Relaxed structures: Sc8AgGa2

One point defect at a time was put into Sc8AgGa2: Sc vacancy (13-fold site); Sc vacancy (10-fold site); Ga vacancy. The perfect cell has 33 atoms. Its lattice was held, and the atoms relaxed.

A neutral Sc vacancy (10-fold site) in Sc8AgGa2 (C2/m), 33-atom cell, relaxed in PBEsol:
32
Lattice="-1.5773 -4.6117 6.1514 8.224 -2.3058 0.0653 -1.5773 9.2233 6.1514" pbc="T T T"
Ag 0.407 -0.038 0.747
Sc 7.52 -0.015 1.787
Ga 4.716 -0.009 1.859
Sc 2.748 -2.196 2.048
Sc 5.71 2.361 3.325
Sc 5.79 -2.324 3.385
Sc 0.689 -0.016 3.528
Ga 1.914 2.465 4.339
Sc 3.65 -0.004 4.514
Ga 1.938 -2.411 4.656
Sc -1.009 2.391 4.798
Sc -0.991 7.059 4.805
Sc -0.976 -2.568 4.916
Sc 1.354 -4.784 5.923
Sc 1.199 4.819 5.876
Ag -1.083 -0.062 6.213
Sc 3.973 2.514 6.246
Ag -1.462 4.667 6.315
Sc 4.151 6.958 6.283
Sc 4.186 -2.522 6.37
Sc 1.076 2.022 7.381
Ga 2.99 -0.058 7.498
Sc 5.721 -0.007 7.628
Sc 1.121 -2.188 7.672
Ga 3.118 4.71 7.73
Sc 5.878 4.605 7.906
Sc -0.748 4.509 9.017
Sc -0.875 0.099 9.051
Sc 4.18 2.287 9.326
Sc 2.151 0.086 10.162
Ga 0.473 2.311 10.345
Sc 2.208 4.538 10.259

A neutral Sc vacancy (10-fold site) in Sc8AgGa2 (C2/m), 33-atom cell, relaxed in r2SCAN:
32
Lattice="-1.5865 -4.6282 6.0914 8.5671 -2.3141 0.1404 -1.5865 9.2563 6.0914" pbc="T T T"
Ag 0.438 -0.001 0.68
Sc 7.84 0.014 1.795
Ga 4.98 -0.018 1.887
Sc 2.956 -2.208 2.14
Sc 5.985 2.375 3.348
Sc 6.108 -2.359 3.392
Sc 0.764 0.014 3.456
Ga 2.012 2.472 4.43
Sc 3.808 0.004 4.503
Ga 1.996 -2.392 4.682
Sc -0.988 2.362 4.746
Sc -0.934 7.08 4.76
Sc -0.919 -2.523 4.866
Sc 1.452 -4.758 5.954
Sc 1.243 4.795 6.001
Ag -1.08 -0.052 6.224
Ag -1.528 4.671 6.16
Sc 4.437 7.083 6.22
Sc 4.369 -2.596 6.259
Sc 4.194 2.496 6.264
Sc 1.196 1.892 7.361
Ga 3.271 -0.075 7.519
Sc 6.019 -0.055 7.577
Ga 3.465 4.81 7.566
Sc 1.251 -2.109 7.674
Sc 6.234 4.645 7.827
Sc -0.754 4.509 8.929
Sc -0.908 0.079 9.085
Sc 4.524 2.296 9.328
Sc 2.285 4.454 9.972
Sc 2.292 0.135 10.17
Ga 0.462 2.302 10.375

A neutral Ga vacancy in Sc8AgGa2 (C2/m), 33-atom cell, relaxed in PBEsol:
32
Lattice="-1.5773 -4.6117 6.1514 8.224 -2.3058 0.0653 -1.5773 9.2233 6.1514" pbc="T T T"
Sc 0.774 0.16 2.748
Sc 5.759 2.448 3.282
Sc 5.812 -2.414 3.359
Sc 3.814 0.04 3.445
Ga 1.937 -2.252 4.299
Ga 1.966 2.297 4.312
Sc 3.793 4.594 4.335
Sc -1.044 2.339 4.762
Sc -0.832 -2.266 4.899
Sc -0.879 6.761 4.895
Sc 1.226 0.14 5.795
Sc 1.206 4.416 5.866
Ag -1.192 -4.671 6.148
Sc 3.928 -1.922 6.134
Sc 4.052 2.133 6.223
Sc 1.803 -4.546 6.366
Ag -1.48 -0.024 6.43
Sc 4.078 6.783 6.43
Ag -1.353 4.574 6.692
Sc 5.129 -4.504 7.574
Ga 3.152 4.463 7.74
Sc 1.134 6.693 7.824
Sc 1.135 -2.042 7.857
Sc 5.835 -0.01 7.902
Ga 3.026 0.123 7.878
Sc 5.905 4.573 7.916
Sc 1.176 2.305 8.081
Sc -0.887 -0.035 9.098
Sc -0.847 4.533 9.427
Sc 4.26 2.274 9.518
Sc 2.287 4.572 10.375
Ga 0.401 2.276 10.785

A neutral Ga vacancy in Sc8AgGa2 (C2/m), 33-atom cell, relaxed in r2SCAN:
32
Lattice="-1.5865 -4.6282 6.0914 8.5671 -2.3141 0.1404 -1.5865 9.2563 6.0914" pbc="T T T"
Ag 8.383 -2.264 0.205
Sc 0.965 0.125 2.694
Sc 6.217 -2.498 3.387
Sc 4.119 -0.037 3.382
Sc 6.168 2.511 3.38
Ga 2.074 -2.271 4.343
Ga 1.921 2.27 4.484
Sc 4.041 4.636 4.472
Sc -0.999 2.249 4.742
Sc -0.707 -2.344 4.872
Sc -0.741 7.003 4.864
Sc 1.264 0.023 5.864
Sc 1.206 4.458 5.923
Sc 4.184 -1.902 6.101
Sc 4.219 2.005 6.109
Sc 1.812 -4.463 6.281
Ag -1.524 4.668 6.304
Ag -1.59 -0.103 6.408
Sc 4.037 6.893 6.424
Sc 5.328 -4.516 7.485
Ga 3.377 4.441 7.615
Sc 6.161 4.59 7.785
Sc 1.297 6.753 7.846
Sc 6.259 0.025 7.859
Ga 3.366 0.107 7.912
Sc 1.436 2.212 8.067
Sc 1.557 -2.004 8.17
Sc -0.809 -0.066 9.041
Sc -0.708 4.585 9.113
Sc 4.6 2.304 9.442
Sc 2.499 4.591 10.259
Ga 0.441 2.3 10.669
